Relaxed structures: Cu4Al3

The crystal structure of Cu4Al3 was changed from Immm to R3 or C2/m. The composition was held, and the atoms and the lattice relaxed within each structure's symmetry.

Cu4Al3 (Immm), relaxed in r2SCAN:
{"group": "Immm", "cell": {"a": 2.963, "b": 3.242, "c": 18.644}, "sites": [["Al", "2a", 0, 0, 0], ["Al", "4i", 0, 0, 0.2931], ["Cu", "4i", 0, 0, 0.1426], ["Cu", "4i", 0, 0, 0.4293]]}

Cu4Al3 (Immm), relaxed in PBEsol:
{"group": "Immm", "cell": {"a": 2.973, "b": 3.248, "c": 18.499}, "sites": [["Al", "2a", 0, 0, 0], ["Al", "4i", 0, 0, 0.2935], ["Cu", "4i", 0, 0, 0.1424], ["Cu", "4i", 0, 0, 0.4295]]}

Cu4Al3 (R3), relaxed in PBEsol:
{"group": "R3", "cell": {"a": 6.961, "c": 6.376}, "sites": [["Al", "9b", 0.0671, 0.8158, 0.6853], ["Cu", "3a", 0, 0, 0.0149], ["Cu", "9b", 0.1504, 0.4307, 0.0238]]}

Cu4Al3 (R3), relaxed in HSE06:
{"group": "R3", "cell": {"a": 7.031, "c": 6.46}, "sites": [["Al", "9b", 0.0637, 0.8143, 0.6853], ["Cu", "3a", 0, 0, 0.0143], ["Cu", "9b", 0.1488, 0.429, 0.024]]}

Cu4Al3 (C2/m), relaxed in r2SCAN:
{"group": "C2/m", "cell": {"a": 8.486, "b": 2.757, "c": 7.679, "beta": 93.38}, "sites": [["Al", "2a", 0, 0, 0], ["Al", "4i", 0.0741, 0.5, 0.3051], ["Cu", "4i", 0.1445, 0, 0.5776], ["Cu", "4i", 0.2155, 0.5, 0.8578]]}

Cu4Al3 (C2/m), relaxed in HSE06:
{"group": "C2/m", "cell": {"a": 8.571, "b": 2.757, "c": 7.817, "beta": 93.62}, "sites": [["Al", "2a", 0, 0, 0], ["Al", "4i", 0.0747, 0.5, 0.3043], ["Cu", "4i", 0.1437, 0, 0.5771], ["Cu", "4i", 0.2149, 0.5, 0.8577]]}
